Relaxed structures: La5Ru3Ga2

In La5Ru3Ga2, one Ga atom in 8 was replaced by Zn, Ge or Sn. All runs used one cell of 40 atoms, in which the atoms and the lattice relaxed.

La5Ru3Ga2 (I213), relaxed in r2SCAN:
{"group": "I2_13", "cell": {"a": 9.902}, "sites": [["Ga", "8a", 0.2088, 0.2912, 0.7088], ["La", "8a", 0.1048, 0.1048, 0.1048], ["La", "12b", 0, 0.25, 0.4425], ["Ru", "12b", 0, 0.25, 0.8706]]}

La5Ru3Ga2 (I213), relaxed in PBEsol:
{"group": "I2_13", "cell": {"a": 9.773}, "sites": [["Ga", "8a", 0.2073, 0.2927, 0.7073], ["La", "8a", 0.106, 0.106, 0.106], ["La", "12b", 0, 0.25, 0.4424], ["Ru", "12b", 0, 0.25, 0.8728]]}

La5Ru3Ga2 (I213), relaxed in r2SCAN+D3(BJ)-ATM:
{"group": "I2_13", "cell": {"a": 9.862}, "sites": [["Ga", "8a", 0.2086, 0.2914, 0.7086], ["La", "8a", 0.1051, 0.1051, 0.1051], ["La", "12b", 0, 0.25, 0.4425], ["Ru", "12b", 0, 0.25, 0.8711]]}

La5Ru3Ga2 (I213), relaxed in HSE06:
{"group": "I2_13", "cell": {"a": 9.896}, "sites": [["Ga", "8a", 0.208, 0.292, 0.708], ["La", "8a", 0.1064, 0.1064, 0.1064], ["La", "12b", 0, 0.25, 0.4401], ["Ru", "12b", 0, 0.25, 0.8696]]}

Zn substituting for Ga in La5Ru3Ga2 (I213), 1 in 8, spin-polarized, relaxed in r2SCAN:
{"group": "R3", "cell": {"a": 14.023, "c": 17.089}, "sites": [["Ga", "3a", 0, 0, 0.5413], ["Ga", "9b", 0.1387, 0.3612, 0.8197], ["Ga", "9b", 0.1398, 0.3618, 0.3194], ["La", "3a", 0, 0, 0.3534], ["La", "3a", 0, 0, 0.8568], ["La", "9b", 0.0187, 0.2298, 0.4803], ["La", "9b", 0.0196, 0.2321, 0.9803], ["La", "9b", 0.0633, 0.8759, 0.1845], ["La", "9b", 0.0649, 0.8788, 0.6861], ["La", "9b", 0.0957, 0.6915, 0.0481], ["La", "9b", 0.0966, 0.6932, 0.5482], ["Ru", "9b", 0.162, 0.4574, 0.9567], ["Ru", "9b", 0.1633, 0.4579, 0.4571], ["Ru", "9b", 0.1636, 0.7067, 0.7126], ["Ru", "9b", 0.1696, 0.7094, 0.2101], ["Zn", "3a", 0, 0, 0.0391]]}

Zn substituting for Ga in La5Ru3Ga2 (I213), 1 in 8, spin-polarized, relaxed in PBEsol:
{"group": "R3", "cell": {"a": 13.841, "c": 16.859}, "sites": [["Ga", "3a", 0, 0, 0.5433], ["Ga", "9b", 0.1374, 0.3622, 0.8192], ["Ga", "9b", 0.1387, 0.3631, 0.3187], ["La", "3a", 0, 0, 0.3556], ["La", "3a", 0, 0, 0.8574], ["La", "9b", 0.0189, 0.2302, 0.4801], ["La", "9b", 0.0193, 0.2309, 0.9806], ["La", "9b", 0.0632, 0.8763, 0.1853], ["La", "9b", 0.0645, 0.8781, 0.6859], ["La", "9b", 0.0953, 0.6904, 0.0477], ["La", "9b", 0.0958, 0.6913, 0.5477], ["Ru", "9b", 0.1631, 0.7073, 0.7108], ["Ru", "9b", 0.164, 0.4587, 0.9575], ["Ru", "9b", 0.1648, 0.4583, 0.4582], ["Ru", "9b", 0.1681, 0.7085, 0.209], ["Zn", "3a", 0, 0, 0.0413]]}

Zn substituting for Ga in La5Ru3Ga2 (I213), 1 in 8, spin-polarized, relaxed in r2SCAN+D3(BJ)-ATM:
{"group": "R3", "cell": {"a": 13.965, "c": 17.024}, "sites": [["Ga", "3a", 0, 0, 0.5415], ["Ga", "9b", 0.1383, 0.3613, 0.8196], ["Ga", "9b", 0.1398, 0.362, 0.3193], ["La", "3a", 0, 0, 0.3534], ["La", "3a", 0, 0, 0.8573], ["La", "9b", 0.0185, 0.2296, 0.4803], ["La", "9b", 0.0198, 0.2322, 0.9804], ["La", "9b", 0.0631, 0.8759, 0.1844], ["La", "9b", 0.0652, 0.8788, 0.6863], ["La", "9b", 0.0954, 0.691, 0.0479], ["La", "9b", 0.0965, 0.693, 0.5481], ["Ru", "9b", 0.162, 0.4572, 0.9571], ["Ru", "9b", 0.1636, 0.7065, 0.7127], ["Ru", "9b", 0.164, 0.4583, 0.4571], ["Ru", "9b", 0.1693, 0.7093, 0.2099], ["Zn", "3a", 0, 0, 0.0394]]}

Ge substituting for Ga in La5Ru3Ga2 (I213), 1 in 8, relaxed in r2SCAN:
{"group": "R3", "cell": {"a": 14.018, "c": 17.115}, "sites": [["Ga", "3a", 0, 0, 0.5411], ["Ga", "9b", 0.1391, 0.3607, 0.3196], ["Ga", "9b", 0.1394, 0.3613, 0.8191], ["Ge", "3a", 0, 0, 0.0459], ["La", "3a", 0, 0, 0.356], ["La", "3a", 0, 0, 0.8567], ["La", "9b", 0.0185, 0.2311, 0.4803], ["La", "9b", 0.0206, 0.2304, 0.9805], ["La", "9b", 0.0639, 0.8784, 0.6857], ["La", "9b", 0.0641, 0.8807, 0.1853], ["La", "9b", 0.0956, 0.6929, 0.5481], ["La", "9b", 0.0963, 0.6927, 0.0481], ["Ru", "9b", 0.1625, 0.4569, 0.4573], ["Ru", "9b", 0.1636, 0.457, 0.9568], ["Ru", "9b", 0.1707, 0.7099, 0.2108], ["Ru", "9b", 0.1728, 0.7114, 0.7085]]}

Ge substituting for Ga in La5Ru3Ga2 (I213), 1 in 8, relaxed in PBEsol:
{"group": "R3", "cell": {"a": 13.83, "c": 16.889}, "sites": [["Ga", "3a", 0, 0, 0.5427], ["Ga", "9b", 0.1378, 0.3619, 0.3192], ["Ga", "9b", 0.1385, 0.3625, 0.8187], ["Ge", "3a", 0, 0, 0.0467], ["La", "3a", 0, 0, 0.3572], ["La", "3a", 0, 0, 0.8577], ["La", "9b", 0.0187, 0.2312, 0.4808], ["La", "9b", 0.0205, 0.2306, 0.9807], ["La", "9b", 0.0639, 0.8786, 0.6856], ["La", "9b", 0.0641, 0.8805, 0.1851], ["La", "9b", 0.0952, 0.6914, 0.5473], ["La", "9b", 0.0959, 0.6914, 0.0474], ["Ru", "9b", 0.1646, 0.458, 0.4584], ["Ru", "9b", 0.1655, 0.4581, 0.9579], ["Ru", "9b", 0.1684, 0.7089, 0.2097], ["Ru", "9b", 0.1708, 0.7099, 0.7078]]}

Ge substituting for Ga in La5Ru3Ga2 (I213), 1 in 8, relaxed in r2SCAN+D3(BJ)-ATM:
{"group": "R3", "cell": {"a": 13.956, "c": 17.05}, "sites": [["Ga", "3a", 0, 0, 0.5412], ["Ga", "9b", 0.1388, 0.3609, 0.3194], ["Ga", "9b", 0.139, 0.3614, 0.8189], ["Ge", "3a", 0, 0, 0.0462], ["La", "3a", 0, 0, 0.3563], ["La", "3a", 0, 0, 0.857], ["La", "9b", 0.0185, 0.2313, 0.4802], ["La", "9b", 0.0207, 0.2304, 0.9806], ["La", "9b", 0.0639, 0.8806, 0.1854], ["La", "9b", 0.064, 0.8786, 0.6856], ["La", "9b", 0.0953, 0.6921, 0.5481], ["La", "9b", 0.0958, 0.6921, 0.0482], ["Ru", "9b", 0.1632, 0.457, 0.4575], ["Ru", "9b", 0.1642, 0.4569, 0.9569], ["Ru", "9b", 0.1701, 0.7097, 0.2107], ["Ru", "9b", 0.1721, 0.7112, 0.7083]]}

Ge substituting for Ga in La5Ru3Ga2 (I213), 1 in 8, relaxed in HSE06:
{"group": "R3", "cell": {"a": 13.995, "c": 17.122}, "sites": [["Ga", "3a", 0, 0, 0.542], ["Ga", "9b", 0.1381, 0.3615, 0.8186], ["Ga", "9b", 0.1385, 0.361, 0.319], ["Ge", "3a", 0, 0, 0.0471], ["La", "3a", 0, 0, 0.3571], ["La", "3a", 0, 0, 0.8588], ["La", "9b", 0.0196, 0.2303, 0.4799], ["La", "9b", 0.0214, 0.2301, 0.9802], ["La", "9b", 0.0632, 0.88, 0.1857], ["La", "9b", 0.0636, 0.8772, 0.6868], ["La", "9b", 0.0947, 0.6913, 0.548], ["La", "9b", 0.0957, 0.6913, 0.0481], ["Ru", "9b", 0.1635, 0.4569, 0.4566], ["Ru", "9b", 0.1635, 0.4558, 0.9567], ["Ru", "9b", 0.1709, 0.7103, 0.2101], ["Ru", "9b", 0.1738, 0.7116, 0.7087]]}

Sn substituting for Ga in La5Ru3Ga2 (I213), 1 in 8, relaxed in r2SCAN:
{"group": "R3", "cell": {"a": 14.079, "c": 17.139}, "sites": [["Ga", "3a", 0, 0, 0.5392], ["Ga", "9b", 0.1389, 0.3608, 0.819], ["Ga", "9b", 0.1407, 0.3628, 0.3192], ["La", "3a", 0, 0, 0.3549], ["La", "3a", 0, 0, 0.8485], ["La", "9b", 0.0202, 0.2357, 0.9799], ["La", "9b", 0.0203, 0.2322, 0.4795], ["La", "9b", 0.0637, 0.8775, 0.6842], ["La", "9b", 0.0638, 0.8764, 0.1872], ["La", "9b", 0.0962, 0.6919, 0.0499], ["La", "9b", 0.0971, 0.6923, 0.5494], ["Ru", "9b", 0.161, 0.7098, 0.7109], ["Ru", "9b", 0.1623, 0.4556, 0.458], ["Ru", "9b", 0.1624, 0.4588, 0.9561], ["Ru", "9b", 0.1703, 0.708, 0.2116], ["Sn", "3a", 0, 0, 0.0424]]}

Sn substituting for Ga in La5Ru3Ga2 (I213), 1 in 8, relaxed in PBEsol:
{"group": "R3", "cell": {"a": 13.892, "c": 16.908}, "sites": [["Ga", "3a", 0, 0, 0.5412], ["Ga", "9b", 0.1384, 0.3623, 0.819], ["Ga", "9b", 0.1398, 0.3637, 0.3192], ["La", "3a", 0, 0, 0.3554], ["La", "3a", 0, 0, 0.8491], ["La", "9b", 0.0195, 0.2347, 0.9798], ["La", "9b", 0.0201, 0.2311, 0.4801], ["La", "9b", 0.0639, 0.8779, 0.6845], ["La", "9b", 0.0639, 0.8762, 0.1871], ["La", "9b", 0.0962, 0.6917, 0.5483], ["La", "9b", 0.0965, 0.6916, 0.0487], ["Ru", "9b", 0.1605, 0.7096, 0.7098], ["Ru", "9b", 0.1637, 0.4568, 0.4592], ["Ru", "9b", 0.1642, 0.4604, 0.9575], ["Ru", "9b", 0.1682, 0.7075, 0.2102], ["Sn", "3a", 0, 0, 0.0434]]}

Sn substituting for Ga in La5Ru3Ga2 (I213), 1 in 8, relaxed in r2SCAN+D3(BJ)-ATM:
{"group": "R3", "cell": {"a": 14.02, "c": 17.061}, "sites": [["Ga", "3a", 0, 0, 0.5395], ["Ga", "9b", 0.1388, 0.3612, 0.8189], ["Ga", "9b", 0.1404, 0.3632, 0.3191], ["La", "3a", 0, 0, 0.3553], ["La", "3a", 0, 0, 0.8481], ["La", "9b", 0.02, 0.2356, 0.9799], ["La", "9b", 0.0205, 0.2325, 0.4795], ["La", "9b", 0.0637, 0.8774, 0.684], ["La", "9b", 0.064, 0.8766, 0.1872], ["La", "9b", 0.0962, 0.6915, 0.0499], ["La", "9b", 0.0968, 0.6916, 0.5494], ["Ru", "9b", 0.1605, 0.7095, 0.7108], ["Ru", "9b", 0.1626, 0.4556, 0.4585], ["Ru", "9b", 0.163, 0.4594, 0.9562], ["Ru", "9b", 0.1696, 0.7074, 0.2116], ["Sn", "3a", 0, 0, 0.0421]]}

Sn substituting for Ga in La5Ru3Ga2 (I213), 1 in 8, relaxed in HSE06:
{"group": "R3", "cell": {"a": 14.066, "c": 17.143}, "sites": [["Ga", "3a", 0, 0, 0.5396], ["Ga", "9b", 0.1375, 0.3612, 0.8183], ["Ga", "9b", 0.1413, 0.3633, 0.3184], ["La", "3a", 0, 0, 0.3556], ["La", "3a", 0, 0, 0.8516], ["La", "9b", 0.0208, 0.2315, 0.479], ["La", "9b", 0.0215, 0.2358, 0.9792], ["La", "9b", 0.062, 0.8747, 0.1873], ["La", "9b", 0.0637, 0.8762, 0.686], ["La", "9b", 0.0958, 0.69, 0.05], ["La", "9b", 0.0965, 0.6908, 0.5496], ["Ru", "9b", 0.1605, 0.4565, 0.9558], ["Ru", "9b", 0.1618, 0.7097, 0.7112], ["Ru", "9b", 0.1638, 0.4563, 0.457], ["Ru", "9b", 0.1711, 0.7082, 0.211], ["Sn", "3a", 0, 0, 0.0446]]}
